Relaxed structures: PtS2

In PtS2, every Pt atom was replaced by Ti, Zr, Hf or Ta. Each began in the structure of PtS2, and the atoms and the lattice relaxed within its symmetry.

HfS2 (P-3m1), held on the lattice of PtS2, relaxed in PBE+D3(BJ) (VASP):
{"group": "P-3m1", "cell": {"a": 3.579, "c": 4.67}, "sites": [["Hf", "1a", 0, 0, 0], ["S", "2d", "1/3", "2/3", 0.2861]]}
